Relaxed structures: Al7P4As3

In Al7P4As3, every Al atom was replaced by Ga or In. Each began in the structure of Al7P4As3, and the atoms and the lattice relaxed within its symmetry.

Al7P4As3 (R3m), relaxed in r2SCAN (our DFT code):
{"group": "R3m", "cell": {"a": 3.934, "c": 67.45}, "sites": [["Al", "3a", 0, 0, 0.1417], ["Al", "3a", 0, 0, 0.2865], ["Al", "3a", 0, 0, 0.4286], ["Al", "3a", 0, 0, 0.5707], ["Al", "3a", 0, 0, 0.7154], ["Al", "3a", 0, 0, 0.8575], ["Al", "3a", 0, 0, 0.9996], ["As", "3a", 0, 0, 0.2501], ["As", "3a", 0, 0, 0.679], ["As", "3a", 0, 0, 0.8212], ["P", "3a", 0, 0, 0.1066], ["P", "3a", 0, 0, 0.3933], ["P", "3a", 0, 0, 0.5355], ["P", "3a", 0, 0, 0.9644]]}

Al7P4As3 (R3m), relaxed in PBEsol (our DFT code):
{"group": "R3m", "cell": {"a": 3.929, "c": 67.37}, "sites": [["Al", "3a", 0, 0, 0.1417], ["Al", "3a", 0, 0, 0.2865], ["Al", "3a", 0, 0, 0.4286], ["Al", "3a", 0, 0, 0.5706], ["Al", "3a", 0, 0, 0.7155], ["Al", "3a", 0, 0, 0.8576], ["Al", "3a", 0, 0, 0.9996], ["As", "3a", 0, 0, 0.2501], ["As", "3a", 0, 0, 0.6791], ["As", "3a", 0, 0, 0.8212], ["P", "3a", 0, 0, 0.1065], ["P", "3a", 0, 0, 0.3934], ["P", "3a", 0, 0, 0.5354], ["P", "3a", 0, 0, 0.9644]]}

Al7P4As3 (R3m), relaxed in LDA (CP2K):
{"group": "R3m", "cell": {"a": 3.899, "c": 66.884}, "sites": [["Al", "3a", 0, 0, 0.0004], ["Al", "3a", 0, 0, 0.1425], ["Al", "3a", 0, 0, 0.2846], ["Al", "3a", 0, 0, 0.4294], ["Al", "3a", 0, 0, 0.5714], ["Al", "3a", 0, 0, 0.7135], ["Al", "3a", 0, 0, 0.8583], ["As", "3a", 0, 0, 0.1789], ["As", "3a", 0, 0, 0.321], ["As", "3a", 0, 0, 0.7499], ["P", "3a", 0, 0, 0.0356], ["P", "3a", 0, 0, 0.4645], ["P", "3a", 0, 0, 0.6066], ["P", "3a", 0, 0, 0.8935]]}

In7P4As3 (R3m), relaxed in r2SCAN (our DFT code):
{"group": "R3m", "cell": {"a": 4.238, "c": 72.65}, "sites": [["As", "3a", 0, 0, 0.2501], ["As", "3a", 0, 0, 0.679], ["As", "3a", 0, 0, 0.8212], ["In", "3a", 0, 0, 0.1418], ["In", "3a", 0, 0, 0.2864], ["In", "3a", 0, 0, 0.4286], ["In", "3a", 0, 0, 0.5707], ["In", "3a", 0, 0, 0.7154], ["In", "3a", 0, 0, 0.8575], ["In", "3a", 0, 0, 0.9996], ["P", "3a", 0, 0, 0.1065], ["P", "3a", 0, 0, 0.3933], ["P", "3a", 0, 0, 0.5355], ["P", "3a", 0, 0, 0.9644]]}

In7P4As3 (R3m), relaxed in PBEsol (our DFT code):
{"group": "R3m", "cell": {"a": 4.221, "c": 72.315}, "sites": [["As", "3a", 0, 0, 0.2501], ["As", "3a", 0, 0, 0.6791], ["As", "3a", 0, 0, 0.8212], ["In", "3a", 0, 0, 0.1417], ["In", "3a", 0, 0, 0.2865], ["In", "3a", 0, 0, 0.4286], ["In", "3a", 0, 0, 0.5707], ["In", "3a", 0, 0, 0.7154], ["In", "3a", 0, 0, 0.8575], ["In", "3a", 0, 0, 0.9996], ["P", "3a", 0, 0, 0.1065], ["P", "3a", 0, 0, 0.3933], ["P", "3a", 0, 0, 0.5354], ["P", "3a", 0, 0, 0.9644]]}

In7P4As3 (R3m), relaxed in LDA (CP2K):
{"group": "R3m", "cell": {"a": 4.193, "c": 71.854}, "sites": [["As", "3a", 0, 0, 0.1788], ["As", "3a", 0, 0, 0.3209], ["As", "3a", 0, 0, 0.7499], ["In", "3a", 0, 0, 0.0004], ["In", "3a", 0, 0, 0.1425], ["In", "3a", 0, 0, 0.2846], ["In", "3a", 0, 0, 0.4293], ["In", "3a", 0, 0, 0.5714], ["In", "3a", 0, 0, 0.7135], ["In", "3a", 0, 0, 0.8583], ["P", "3a", 0, 0, 0.0356], ["P", "3a", 0, 0, 0.4646], ["P", "3a", 0, 0, 0.6067], ["P", "3a", 0, 0, 0.8935]]}

Ga7P4As3 (R3m), held on the lattice of Al7P4As3, relaxed in r2SCAN (our DFT code):
{"group": "R3m", "cell": {"a": 3.934, "c": 67.45}, "sites": [["As", "3a", 0, 0, 0.25], ["As", "3a", 0, 0, 0.679], ["As", "3a", 0, 0, 0.8211], ["Ga", "3a", 0, 0, 0.1417], ["Ga", "3a", 0, 0, 0.2865], ["Ga", "3a", 0, 0, 0.4286], ["Ga", "3a", 0, 0, 0.5706], ["Ga", "3a", 0, 0, 0.7154], ["Ga", "3a", 0, 0, 0.8575], ["Ga", "3a", 0, 0, 0.9996], ["P", "3a", 0, 0, 0.1066], ["P", "3a", 0, 0, 0.3934], ["P", "3a", 0, 0, 0.5355], ["P", "3a", 0, 0, 0.9645]]}

Ga7P4As3 (R3m), held on the lattice of Al7P4As3, relaxed in PBEsol (our DFT code):
{"group": "R3m", "cell": {"a": 3.929, "c": 67.37}, "sites": [["As", "3a", 0, 0, 0.1789], ["As", "3a", 0, 0, 0.321], ["As", "3a", 0, 0, 0.75], ["Ga", "3a", 0, 0, 0.0004], ["Ga", "3a", 0, 0, 0.1424], ["Ga", "3a", 0, 0, 0.2845], ["Ga", "3a", 0, 0, 0.4294], ["Ga", "3a", 0, 0, 0.5714], ["Ga", "3a", 0, 0, 0.7135], ["Ga", "3a", 0, 0, 0.8584], ["P", "3a", 0, 0, 0.0355], ["P", "3a", 0, 0, 0.4645], ["P", "3a", 0, 0, 0.6066], ["P", "3a", 0, 0, 0.8934]]}
